Relaxed structures: In2S3

Sheets with different numbers of (0001) layers were taken from layered In2S3, stacked as in the bulk. Each sheet stands free in vacuum, and its atoms and in-plane lattice relaxed.

In2S3 (R-3m), relaxed in LDA (GPAW):
{"group": "R-3m", "cell": {"a": 3.757, "c": 25.762}, "sites": [["In", "6c", 0, 0, 0.4011], ["S", "3a", 0, 0, 0], ["S", "6c", 0, 0, 0.218]]}

A sheet of In2S3 (R-3m), 1 layer, unstable to distortion according to a learned potential, relaxed in r2SCAN+D3(BJ) (VASP):
5
Lattice="3.7962 0 0 -1.8981 3.2876 0 0 0 19.0188" pbc="T T F"
S 1.898 1.096 6.503
In 0 2.192 7.725
S 0 0 9.509
In 1.898 1.096 11.293
S 0 2.192 12.516

A sheet of In2S3 (R-3m), 1 layer, unstable to distortion according to a learned potential, relaxed in PBE+D3(BJ) (VASP):
5
Lattice="3.8028 0 0 -1.9014 3.2934 0 0 0 19.0188" pbc="T T F"
S 1.901 1.098 6.483
In 0 2.196 7.726
S 0 0 9.509
In 1.901 1.098 11.293
S 0 2.196 12.536

A sheet of In2S3 (R-3m), 1 layer, unstable to distortion according to a learned potential, relaxed in LDA (GPAW):
5
Lattice="3.7435 0 0 -1.8718 3.242 0 0 0 19.0188" pbc="T T F"
S 1.872 1.081 6.529
In 0 2.161 7.756
S 0 0 9.509
In 1.872 1.081 11.263
S 0 2.161 12.489

A sheet of In2S3 (R-3m), 2 layers, relaxed in r2SCAN+D3(BJ) (VASP):
10
Lattice="3.7976 0 0 -1.8988 3.2888 0 0 0 27.8059" pbc="T T F"
S 1.899 1.096 6.404
In 0 2.193 7.625
S 0 0 9.41
In 1.899 1.096 11.19
S 0 2.193 12.41
S 0 0 15.396
In 1.899 1.096 16.616
S 0 2.193 18.396
In 0 0 20.18
S 1.899 1.096 21.402

A sheet of In2S3 (R-3m), 2 layers, relaxed in PBE+D3(BJ) (VASP):
10
Lattice="3.806 0 0 -1.903 3.2961 0 0 0 27.8059" pbc="T T F"
S 1.903 1.099 6.471
In 0 2.197 7.712
S 0 0 9.496
In 1.903 1.099 11.273
S 0 2.197 12.509
S 0 0 15.297
In 1.903 1.099 16.533
S 0 2.197 18.31
In 0 0 20.094
S 1.903 1.099 21.335

A sheet of In2S3 (R-3m), 2 layers, relaxed in LDA (GPAW):
10
Lattice="3.7492 0 0 -1.8746 3.2469 0 0 0 27.8059" pbc="T T F"
S 1.875 1.082 6.608
In 0 2.165 7.831
S 0 0 9.586
In 1.875 1.082 11.333
S 0 2.165 12.563
S 0 0 15.243
In 1.875 1.082 16.473
S 0 2.165 18.22
In 0 0 19.974
S 1.875 1.082 21.198

A sheet of In2S3 (R-3m), 3 layers, relaxed in r2SCAN+D3(BJ) (VASP):
15
Lattice="3.7982 0 0 -1.8991 3.2893 0 0 0 36.5929" pbc="T T F"
S 1.899 1.096 6.319
In 0 2.193 7.54
S 0 0 9.324
In 1.899 1.096 11.104
S 0 2.193 12.323
S 0 0 15.298
In 1.899 1.096 16.516
S 0 2.193 18.296
In 0 0 20.077
S 1.899 1.096 21.295
S 0 2.193 24.27
In 0 0 25.489
S 1.899 1.096 27.269
In 0 2.193 29.053
S 0 0 30.274

A sheet of In2S3 (R-3m), 3 layers, relaxed in PBE+D3(BJ) (VASP):
15
Lattice="3.8062 0 0 -1.9031 3.2963 0 0 0 36.5929" pbc="T T F"
S 1.903 1.099 6.441
In 0 2.198 7.681
S 0 0 9.465
In 1.903 1.099 11.243
S 0 2.198 12.48
S 0 0 15.281
In 1.903 1.099 16.517
S 0 2.198 18.296
In 0 0 20.076
S 1.903 1.099 21.312
S 0 2.198 24.113
In 0 0 25.35
S 1.903 1.099 27.127
In 0 2.198 28.912
S 0 0 30.152

A sheet of In2S3 (R-3m), 3 layers, relaxed in LDA (GPAW):
15
Lattice="3.7512 0 0 -1.8756 3.2486 0 0 0 36.5929" pbc="T T F"
S 1.876 1.083 6.687
In 0 2.166 7.91
S 0 0 9.664
In 1.876 1.083 11.41
S 0 2.166 12.639
S 0 0 15.319
In 1.876 1.083 16.548
S 0 2.166 18.296
In 0 0 20.045
S 1.876 1.083 21.274
S 0 2.166 23.954
In 0 0 25.183
S 1.876 1.083 26.929
In 0 2.166 28.683
S 0 0 29.906
